Relaxed structures: Ba

In pure Ba, one Ba atom in 32 was replaced by Cs or La. All runs used one cell of 32 atoms, in which the atoms and the lattice relaxed.

Cs substituting for Ba in Ba (Im-3m), 1 in 32, relaxed in PBEsol (GPAW):
{"group": "Fm-3m", "cell": {"a": 19.61}, "sites": [["Ba", "4b", 0, 0, 0.5], ["Ba", "8c", 0.25, 0.25, 0.25], ["Ba", "24d", 0, 0.25, 0.25], ["Ba", "24e", 0, 0, 0.2534], ["Ba", "32f", 0.1258, 0.1258, 0.3742], ["Ba", "32f", 0.1265, 0.1265, 0.1265], ["Cs", "4a", 0, 0, 0]]}

La substituting for Ba in Ba (Im-3m), 1 in 32, relaxed in PBEsol (GPAW):
{"group": "Fm-3m", "cell": {"a": 19.43}, "sites": [["Ba", "4b", 0, 0, 0.5], ["Ba", "8c", 0.25, 0.25, 0.25], ["Ba", "24d", 0, 0.25, 0.25], ["Ba", "24e", 0, 0, 0.2483], ["Ba", "32f", 0.1215, 0.1215, 0.1215], ["Ba", "32f", 0.1245, 0.1245, 0.3755], ["La", "4a", 0, 0, 0]]}
